Relaxed structures: Ti3Sn

In Ti3Sn, one Sn atom in 6 was replaced by Nb or Ta. All runs used one cell of 24 atoms, in which the atoms and the lattice relaxed.

Nb substituting for Sn in Ti3Sn (P63/mmc), 1 in 6, relaxed in r2SCAN:
{"group": "R32", "cell": {"a": 10.192, "c": 14.284}, "sites": [["Nb", "3a", 0, 0, 0], ["Sn", "6c", 0, 0, 0.335], ["Sn", "9e", 0, 0.3325, 0.5], ["Ti", "9d", 0, 0.4999, 0], ["Ti", "9e", 0, 0.8295, 0.5], ["Ti", "18f", 0.0005, 0.8339, 0.8353], ["Ti", "18f", 0.0066, 0.5067, 0.6663]]}

Nb substituting for Sn in Ti3Sn (P63/mmc), 1 in 6, relaxed in PBEsol:
{"group": "R32", "cell": {"a": 10.093, "c": 14.161}, "sites": [["Nb", "3a", 0, 0, 0], ["Sn", "6c", 0, 0, 0.3358], ["Sn", "9e", 0, 0.3324, 0.5], ["Ti", "9d", 0, 0.5009, 0], ["Ti", "9e", 0, 0.8278, 0.5], ["Ti", "18f", 0.0005, 0.834, 0.8348], ["Ti", "18f", 0.0061, 0.5068, 0.6663]]}

Nb substituting for Sn in Ti3Sn (P63/mmc), 1 in 6, relaxed in r2SCAN+SOC:
{"group": "R32", "cell": {"a": 10.19, "c": 14.289}, "sites": [["Nb", "3a", 0, 0, 0], ["Sn", "6c", 0, 0, 0.3351], ["Sn", "9e", 0, 0.3324, 0.5], ["Ti", "9d", 0, 0.4999, 0], ["Ti", "9e", 0, 0.8295, 0.5], ["Ti", "18f", 0.0005, 0.834, 0.8354], ["Ti", "18f", 0.0066, 0.5066, 0.6663]]}

Nb substituting for Sn in Ti3Sn (P63/mmc), 1 in 6, relaxed in HSE06:
{"group": "R32", "cell": {"a": 10.155, "c": 14.257}, "sites": [["Nb", "3a", 0, 0, 0], ["Sn", "6c", 0, 0, 0.335], ["Sn", "9e", 0, 0.3323, 0.5], ["Ti", "9d", 0, 0.4988, 0], ["Ti", "9e", 0, 0.8306, 0.5], ["Ti", "18f", 0.0007, 0.8343, 0.836], ["Ti", "18f", 0.008, 0.507, 0.6665]]}

Ta substituting for Sn in Ti3Sn (P63/mmc), 1 in 6, relaxed in r2SCAN:
{"group": "R32", "cell": {"a": 10.193, "c": 14.294}, "sites": [["Sn", "6c", 0, 0, 0.3349], ["Sn", "9e", 0, 0.3321, 0.5], ["Ta", "3a", 0, 0, 0], ["Ti", "9d", 0, 0.5007, 0], ["Ti", "9e", 0, 0.8296, 0.5], ["Ti", "18f", 0.001, 0.8344, 0.836], ["Ti", "18f", 0.0076, 0.5069, 0.6663]]}

Ta substituting for Sn in Ti3Sn (P63/mmc), 1 in 6, relaxed in PBEsol:
{"group": "R32", "cell": {"a": 10.096, "c": 14.153}, "sites": [["Sn", "6c", 0, 0, 0.1645], ["Sn", "9d", 0, 0.3321, 0], ["Ta", "3b", 0, 0, 0.5], ["Ti", "9d", 0, 0.828, 0], ["Ti", "9e", 0, 0.5013, 0.5], ["Ti", "18f", 0.0008, 0.8344, 0.3355], ["Ti", "18f", 0.0068, 0.507, 0.1662]]}

Ta substituting for Sn in Ti3Sn (P63/mmc), 1 in 6, relaxed in r2SCAN+SOC:
{"group": "R32", "cell": {"a": 10.192, "c": 14.281}, "sites": [["Sn", "6c", 0, 0, 0.165], ["Sn", "9d", 0, 0.332, 0], ["Ta", "3b", 0, 0, 0.5], ["Ti", "9d", 0, 0.8294, 0], ["Ti", "9e", 0, 0.5003, 0.5], ["Ti", "18f", 0.0009, 0.8346, 0.3359], ["Ti", "18f", 0.0077, 0.507, 0.1663]]}

Ta substituting for Sn in Ti3Sn (P63/mmc), 1 in 6, relaxed in HSE06:
{"group": "R32", "cell": {"a": 10.158, "c": 14.257}, "sites": [["Sn", "6c", 0, 0, 0.3349], ["Sn", "9e", 0, 0.3321, 0.5], ["Ta", "3a", 0, 0, 0], ["Ti", "9d", 0, 0.4992, 0], ["Ti", "9e", 0, 0.8305, 0.5], ["Ti", "18f", 0.0009, 0.8345, 0.8364], ["Ti", "18f", 0.0089, 0.5074, 0.6666]]}
